Relaxed structures: Ti3IrSi4

The amount of Ge in Ti3IrSi4 was varied, by putting it in place of one Si atom (site 2 of 4) in cells of 32, 16 and 8 atoms. In each cell the atoms and the lattice relaxed.

Ge substituting for Si (site 2 of 4) in Ti3IrSi4 (Pm), 6.25% Ge, relaxed in PBEsol (VASP):
32
Lattice="-4.8185 0 -6.0683 5.0056 0 -6.21 4.9121 -7.5563 -0.0709" pbc="T T T"
Ti 0.863 -1.847 -11.224
Ir 3.205 -3.767 -10.309
Si 0.839 -3.761 -9.564
Ge 1.01 0 -9.506
Si 4.259 -5.663 -9.066
Si -0.653 -1.893 -8.995
Ti 1.881 -5.596 -8.151
Ti 6.807 -5.59 -8.19
Ti 1.895 -1.966 -8.12
Ti 4.395 -3.777 -7.26
Ti -0.517 -3.78 -7.189
Ti -0.517 0 -7.177
Si 6.76 -3.774 -6.466
Si 1.872 0 -6.469
Si 1.848 -3.782 -6.395
Si -3.04 0 -6.44
Si 8.165 -5.669 -5.877
Si 3.257 -5.657 -5.849
Si -1.655 -1.899 -5.778
Si 3.253 -1.887 -5.806
Ti 5.67 -5.682 -5.153
Ti 0.769 -5.709 -5.085
Ti 0.758 -1.875 -5.082
Ir 3.112 -3.789 -4.17
Ir -1.597 0 -4.204
Ir 3.089 0 -4.173
Si 0.746 -3.795 -3.425
Si 0.806 0 -3.353
Si 4.195 -5.657 -2.916
Si -0.717 -1.9 -2.845
Ti 1.787 -1.96 -2.012
Ti -0.606 0 -1.057

Ge substituting for Si (site 2 of 4) in Ti3IrSi4 (Pm), 12.5% Ge, relaxed in PBEsol (VASP):
16
Lattice="-4.9296 3.781 0.0667 4.9296 3.781 -0.0667 0.0884 -3.781 -6.1513" pbc="T T T"
Si -1.673 -1.91 -5.767
Si -1.673 1.91 -5.767
Ti 0.751 -1.905 -5.103
Ti 0.751 1.905 -5.103
Ir -1.646 0 -4.193
Ir 3.072 0 -4.189
Si 0.767 0 -3.4
Ge 0.865 3.781 -3.401
Si 4.181 1.881 -2.915
Si -0.749 1.9 -2.849
Ti 1.797 1.863 -1.992
Ti -3.132 1.918 -1.925
Ti -0.602 0 -1.051
Ti -0.62 3.781 -1.016
Si 1.767 3.781 -0.301
Si -3.149 3.781 -0.236

Ge substituting for Si (site 2 of 4) in Ti3IrSi4 (Pm), 25% Ge, relaxed in PBEsol (VASP):
8
Lattice="0 -3.7875 0 -4.9588 0 0.0666 0.0885 0 -6.1762" pbc="T T T"
Si -1.685 -1.894 -5.795
Ti -4.215 -1.894 -5.068
Ir -1.736 0 -4.217
Ge -4.122 0 -3.346
Si -0.781 -1.894 -2.851
Ti -3.154 -1.894 -1.916
Ti -0.614 0 -1.01
Si -3.172 0 -0.235
